Relaxed structures: YSc2In2N5

A uniaxial stress strained YSc2In2N5 along [100]. Positive strain is tensile. Indices refer to the conventional cell of the ordered crystal (Imm2). The atoms and the rest of the lattice relaxed, so that the only stress is the imposed one.

YSc2In2N5 (Imm2), relaxed in PBE (VASP):
{"group": "Imm2", "cell": {"a": 3.309, "b": 4.712, "c": 16.446}, "sites": [["In", "2a", 0, 0, 0.3991], ["In", "2a", 0, 0, 0.5992], ["N", "2b", 0, 0.5, 0.0005], ["N", "2b", 0, 0.5, 0.2088], ["N", "2b", 0, 0.5, 0.4005], ["N", "2b", 0, 0.5, 0.5926], ["N", "2b", 0, 0.5, 0.8003], ["Sc", "2a", 0, 0, 0.8029], ["Sc", "2a", 0, 0, 0.9971], ["Y", "2a", 0, 0, 0.1989]]}

YSc2In2N5 (Imm2), -1% uniaxial strain along [100], relaxed in PBE (VASP):
{"group": "Imm2", "cell": {"a": 3.275, "b": 4.73, "c": 16.459}, "sites": [["In", "2a", 0, 0, 0.3992], ["In", "2a", 0, 0, 0.5994], ["N", "2b", 0, 0.5, 0.0005], ["N", "2b", 0, 0.5, 0.2084], ["N", "2b", 0, 0.5, 0.4003], ["N", "2b", 0, 0.5, 0.5924], ["N", "2b", 0, 0.5, 0.8005], ["Sc", "2a", 0, 0, 0.8032], ["Sc", "2a", 0, 0, 0.9972], ["Y", "2a", 0, 0, 0.1989]]}

YSc2In2N5 (Imm2), -0.5% uniaxial strain along [100], relaxed in PBE (VASP):
{"group": "Imm2", "cell": {"a": 3.292, "b": 4.721, "c": 16.452}, "sites": [["In", "2a", 0, 0, 0.3992], ["In", "2a", 0, 0, 0.5993], ["N", "2b", 0, 0.5, 0.0005], ["N", "2b", 0, 0.5, 0.2086], ["N", "2b", 0, 0.5, 0.4004], ["N", "2b", 0, 0.5, 0.5925], ["N", "2b", 0, 0.5, 0.8004], ["Sc", "2a", 0, 0, 0.803], ["Sc", "2a", 0, 0, 0.9971], ["Y", "2a", 0, 0, 0.1989]]}

YSc2In2N5 (Imm2), +0.5% uniaxial strain along [100], relaxed in PBE (VASP):
{"group": "Imm2", "cell": {"a": 3.325, "b": 4.703, "c": 16.441}, "sites": [["In", "2a", 0, 0, 0.399], ["In", "2a", 0, 0, 0.5991], ["N", "2b", 0, 0.5, 0.0006], ["N", "2b", 0, 0.5, 0.2091], ["N", "2b", 0, 0.5, 0.4007], ["N", "2b", 0, 0.5, 0.5927], ["N", "2b", 0, 0.5, 0.8002], ["Sc", "2a", 0, 0, 0.8028], ["Sc", "2a", 0, 0, 0.997], ["Y", "2a", 0, 0, 0.1989]]}

YSc2In2N5 (Imm2), +1% uniaxial strain along [100], relaxed in PBE (VASP):
{"group": "Imm2", "cell": {"a": 3.342, "b": 4.694, "c": 16.437}, "sites": [["In", "2a", 0, 0, 0.3989], ["In", "2a", 0, 0, 0.599], ["N", "2b", 0, 0.5, 0.0006], ["N", "2b", 0, 0.5, 0.2093], ["N", "2b", 0, 0.5, 0.4008], ["N", "2b", 0, 0.5, 0.5928], ["N", "2b", 0, 0.5, 0.8001], ["Sc", "2a", 0, 0, 0.8026], ["Sc", "2a", 0, 0, 0.997], ["Y", "2a", 0, 0, 0.1989]]}

YSc2In2N5 (Imm2), +1% uniaxial strain along [100], other dimensions held, relaxed in PBE (VASP):
{"group": "Imm2", "cell": {"a": 3.342, "b": 4.712, "c": 16.446}, "sites": [["In", "2a", 0, 0, 0.3989], ["In", "2a", 0, 0, 0.599], ["N", "2b", 0, 0.5, 0.0006], ["N", "2b", 0, 0.5, 0.2092], ["N", "2b", 0, 0.5, 0.4007], ["N", "2b", 0, 0.5, 0.5928], ["N", "2b", 0, 0.5, 0.8002], ["Sc", "2a", 0, 0, 0.8027], ["Sc", "2a", 0, 0, 0.997], ["Y", "2a", 0, 0, 0.1989]]}
